Computed properties of Sc6Sn2O (P-3m1)

The starting structure is a calculated one from the Alexandria database (agm003501006).

How was it computed?
The geometry is from r2SCAN (our DFT code, 500 eV cutoff) under symmetry constraints. Values from PBEsol (our DFT code) follow a separate relaxation.

Computing times, on virtual CPUs of a shared Intel Xeon server
Method | k-points | One run
r2SCAN (our DFT code) | 6×6×7 | 1.7 min on 1 CPU
PBEsol (our DFT code) | 6×6×7 | 43 s on 1 CPU
r2SCAN-L (VASP) | 6×6×7 | not given
r2SCAN+rVV10 (our DFT code) | 6×6×7 | 58 s on 1 CPU
HSE06 (our DFT code) | 6×6×7 | 90 s on 6 CPUs
One run is the wall time to compute the 9-atom cell from scratch, at fixed geometry with those k-points, plus any analysis of its bands, orbitals and charges, which differs between methods.

The resistivity is only the part that phonons cause in a perfect, ordered crystal, by the Boltzmann equation with harmonic phonons and no thermal expansion. In tests, half of 74 compounds measured 1.1 to 2 times r2SCAN's value, or 1.2 to 2.1 times PBEsol's, in part from their defects. A quarter measured more, carbides often several times as much, and a few about a third less than was computed. Oxides are less sure: in IrO₂, both functionals give only about a quarter of a clean crystal's value. With a mean free path under about 3 nm a real metal's resistivity begins to saturate. That is left out, and may be why PBEsol puts titanium's and vanadium's about 25% high. Vanadium's is 60% high in r2SCAN, which makes its coupling too strong. The mean over directions is the inverse of the mean conductivity, and is near a polycrystal's value.

What does the calculation predict?
Property | Method and value
Formation energy (eV/atom) | r2SCAN gives −1.161, PBEsol gives −1.147
Volume per atom (Å³) | r2SCAN gives 19.81, PBEsol gives 19.20
Resistivity from phonons at 300 K (mean over directions), in μΩ cm | r2SCAN gives 72.4, PBEsol gives 63.5
Bulk modulus (GPa) | PBEsol gives 88

It has no band gap in r2SCAN, and the states at the Fermi level are mainly Sc d. It has none in HSE06 either.

What is known of its stability?
At 0 K, r2SCAN finds no imaginary vibration in a supercell of 72 atoms.

Where are the atoms?
The crystal is trigonal (P-3m1). Its primitive cell in POSCAR format:
Sc6Sn2O
1.0
6.3233 0 0
-3.1616 5.4761 0
0 0 5.1495
O Sc Sn
1 6 2
Direct
0 0 0
0.1672 0.8328 0.2446
0.8328 0.1672 0.7554
0.1672 0.3344 0.2446
0.8328 0.6656 0.7554
0.6656 0.8328 0.2446
0.3344 0.1672 0.7554
0.3333 0.6667 0.7423
0.6667 0.3333 0.2577